Relaxed structures: BaMnSbBi

In BaMnSbBi, every Sb atom was replaced by P or As. Each began in the structure of BaMnSbBi, and the atoms and the lattice relaxed within its symmetry.

BaMnPBi (I4/mmm), spin-polarized, relaxed in PBE:
{"group": "I4/mmm", "cell": {"a": 4.361, "c": 23.181}, "sites": [["Ba", "4e", 0, 0, 0.1264], ["Bi", "4c", 0, 0.5, 0], ["Mn", "4d", 0, 0.5, 0.25], ["P", "4e", 0, 0, 0.3011]]}

BaMnAsBi (I-4m2), held on the lattice of BaMnSbBi, spin-polarized, relaxed in PBE:
{"group": "I-4m2", "cell": {"a": 4.575, "c": 24.218}, "sites": [["As", "4e", 0, 0, 0.304], ["Ba", "4e", 0, 0, 0.123], ["Bi", "4f", 0, 0.5, 0.5001], ["Mn", "2c", 0, 0.5, 0.25], ["Mn", "2d", 0, 0.5, 0.75]]}
